Crystal record: Fe2N3 (P-3m1)

Fe2N3 was built from V2N3 (P-3m1) by replacing V by Fe.

How was it computed?
The geometry is from PBEsol (420 eV cutoff) under symmetry constraints. Single-point runs followed with r2SCAN. Values from the machine-learned potential PET-OMat-S follow a separate relaxation.

Computing times, on virtual CPUs of a shared Intel Xeon (Granite Rapids) server
Method | k-points | One run
PBEsol | 16×16×6 | 1.7 min on 1 CPU
r2SCAN | 16×16×6 | 95 s on 1 CPU
PET-OMat-S | n/a | under 1 s on 1 CPU
One run is the wall time to compute the 5-atom cell from scratch, at fixed geometry with those k-points, plus any analysis of its bands, orbitals and charges, which differs between methods.

The density of states is a broadened average over interpolated bands, and can be 20% or more from the value at the Fermi level itself. Bulk Fe2N3 was computed with parallel spins. At its relaxed geometry under PBEsol, the lower of two antiparallel starts ends about 155 meV per magnetic atom higher, and no other order was tried.

What does the calculation predict?
Property | PBEsol | PET-OMat-S | r2SCAN
Formation energy (eV/atom) | 0.081 | 0.249 | n/a
Spin moment per atom (μB) | 0.86 | n/a | 1.00
Volume per atom (Å³) | 8.05 | 8.00 | n/a
Bulk modulus (GPa) | 243 | 292 | n/a
Density of states at E_F (states/eV per atom) | 0.41 | n/a | 0.24
Shear modulus (GPa) | 138 | 101 | n/a
Debye temperature from elasticity (K) | 770 | 665 | n/a
Highest phonon at Γ (cm⁻¹) | 1392 | 1256 | n/a

It has no band gap in PBEsol, and the states at the Fermi level are mainly Fe d.

What is known of its stability?
At 0 K, PBEsol finds no imaginary vibration at the zone centre. In PBEsol it is unstable against its elements.

Where are the atoms?
The crystal is trigonal (P-3m1). Its primitive cell in POSCAR format:
Fe2N3
1.0
2.7372 0 0
-1.3686 2.3705 0
0 0 6.2001
N Fe
3 2
Direct
0 0 0.5
0 0 0.1011
0 0 0.8989
0.6667 0.3333 0.2952
0.3333 0.6667 0.7048